Relaxed structures: GaN

In GaN, a fraction x of the Ga atoms was replaced by B. Every composition used one cell of 16 atoms with 8 of these sites, and the atoms and the lattice relaxed.

GaN (P63mc), relaxed in LDA (SIESTA):
{"group": "P6_3mc", "cell": {"a": 3.163, "c": 5.158}, "sites": [["Ga", "2b", "1/3", "2/3", 0.4998], ["N", "2b", "1/3", "2/3", 0.1234]]}

Ga3BN4 (P63mc), relaxed in r2SCAN (VASP):
{"group": "P6_3mc", "cell": {"a": 6.059, "c": 4.95}, "sites": [["B", "2b", "1/3", "2/3", 0.0052], ["Ga", "6c", 0.1725, 0.345, 0.4999], ["N", "2b", "1/3", "2/3", 0.322], ["N", "6c", 0.1864, 0.3727, 0.8934]]}

Ga3BN4 (P63mc), relaxed in PBEsol (VASP):
{"group": "P6_3mc", "cell": {"a": 6.041, "c": 4.943}, "sites": [["B", "2b", "1/3", "2/3", 0.0045], ["Ga", "6c", 0.1725, 0.3451, 0.5002], ["N", "2b", "1/3", "2/3", 0.3214], ["N", "6c", 0.1867, 0.3734, 0.8936]]}

GaBN2 (Pmc21), relaxed in r2SCAN (VASP):
{"group": "Pmc2_1", "cell": {"a": 2.832, "b": 5.079, "c": 4.677}, "sites": [["B", "2a", 0, 0.3524, 0.5029], ["Ga", "2b", 0.5, 0.1766, 0.9991], ["N", "2a", 0, 0.3796, 0.8408], ["N", "2b", 0.5, 0.1977, 0.4108]]}

GaBN2 (Pmc21), relaxed in PBEsol (VASP):
{"group": "Pmc2_1", "cell": {"a": 2.819, "b": 5.066, "c": 4.672}, "sites": [["B", "2a", 0, 0.3516, 0.5027], ["Ga", "2b", 0.5, 0.1766, 0.9995], ["N", "2a", 0, 0.3799, 0.8402], ["N", "2b", 0.5, 0.1982, 0.4112]]}

GaBN2 (Pmc21), relaxed in LDA (SIESTA):
{"group": "Pmc2_1", "cell": {"a": 2.804, "b": 5.038, "c": 4.657}, "sites": [["B", "2a", 0, 0.3511, 0.5025], ["Ga", "2b", 0.5, 0.1764, 0.9999], ["N", "2a", 0, 0.3795, 0.8402], ["N", "2b", 0.5, 0.1985, 0.4109]]}

GaB7N8 (P3m1), relaxed in r2SCAN (VASP):
{"group": "P3m1", "cell": {"a": 5.279, "c": 4.341}, "sites": [["B", "1c", "2/3", "1/3", 0.9946], ["B", "3d", 0.0081, 0.5041, 0.4942], ["B", "3d", 0.171, 0.3419, 0.0079], ["Ga", "1a", 0, 0, 0.5121], ["N", "1a", 0, 0, 0.9321], ["N", "1c", "2/3", "1/3", 0.3679], ["N", "3d", 0.0001, 0.5, 0.8695], ["N", "3d", 0.1843, 0.3687, 0.3643]]}

GaB7N8 (P3m1), relaxed in PBEsol (VASP):
{"group": "P3m1", "cell": {"a": 5.267, "c": 4.334}, "sites": [["B", "1a", 0, 0, 0.9947], ["B", "3d", 0.3406, 0.1703, 0.4947], ["B", "3d", 0.5043, 0.0087, 0.0074], ["Ga", "1b", "1/3", "2/3", 0.5124], ["N", "1a", 0, 0, 0.3682], ["N", "1b", "1/3", "2/3", 0.9325], ["N", "3d", 0.3333, 0.1666, 0.8694], ["N", "3d", 0.5178, 0.0355, 0.3641]]}
